Relaxed structures: WMoSeTe3

One point defect at a time was put into WMoSeTe3: W-on-Se antisite; Te vacancy (site 1 of 3); Te vacancy (site 3 of 3). The perfect cell has 24 atoms. Its lattice was held, and the atoms relaxed.

A neutral W-on-Se antisite in WMoSeTe3 (P3m1), 24-atom cell, relaxed in rev-vdW-DF2 (VASP):
{"group": "P3m1", "cell": {"a": 6.954, "c": 13.809}, "sites": [["Mo", "1b", "1/3", "2/3", 0.7329], ["Mo", "3d", 0.3147, 0.1573, 0.7303], ["Se", "3d", 0.5005, 0.001, 0.6184], ["Te", "1a", 0, 0, 0.8771], ["Te", "1b", "1/3", "2/3", 0.1255], ["Te", "1b", "1/3", "2/3", 0.3951], ["Te", "3d", 0.0029, 0.5015, 0.8697], ["Te", "3d", 0.33, 0.165, 0.3935], ["Te", "3d", 0.3353, 0.1676, 0.126], ["W", "1a", 0, 0, 0.2581], ["W", "1a", 0, 0, 0.616], ["W", "3d", 0.0025, 0.5013, 0.2605]]}

A neutral Te vacancy (site 1 of 3) in WMoSeTe3 (P3m1), 24-atom cell, relaxed in rev-vdW-DF2 (VASP):
{"group": "P3m1", "cell": {"a": 6.954, "c": 13.809}, "sites": [["Mo", "1a", 0, 0, 0.7386], ["Mo", "3d", 0.5001, 0.0001, 0.7375], ["Se", "1c", "2/3", "1/3", 0.6214], ["Se", "3d", 0.166, 0.332, 0.6218], ["Te", "1a", 0, 0, 0.1073], ["Te", "1c", "2/3", "1/3", 0.872], ["Te", "3d", 0.001, 0.5005, 0.3882], ["Te", "3d", 0.0084, 0.5042, 0.1293], ["Te", "3d", 0.1674, 0.3347, 0.8718], ["W", "1c", "2/3", "1/3", 0.2574], ["W", "3d", 0.1472, 0.2944, 0.2563]]}

A neutral Te vacancy (site 3 of 3) in WMoSeTe3 (P3m1), 24-atom cell, relaxed in rev-vdW-DF2 (VASP):
{"group": "P3m1", "cell": {"a": 6.954, "c": 13.809}, "sites": [["Mo", "1a", 0, 0, 0.7396], ["Mo", "3d", 0.5002, 0.0003, 0.7408], ["Se", "1c", "2/3", "1/3", 0.6243], ["Se", "3d", 0.1674, 0.3348, 0.6245], ["Te", "1a", 0, 0, 0.4033], ["Te", "1c", "2/3", "1/3", 0.8751], ["Te", "3d", 0.0009, 0.5005, 0.1217], ["Te", "3d", 0.0088, 0.5044, 0.3801], ["Te", "3d", 0.1659, 0.3318, 0.8746], ["W", "1c", "2/3", "1/3", 0.2521], ["W", "3d", 0.1459, 0.2918, 0.2531]]}
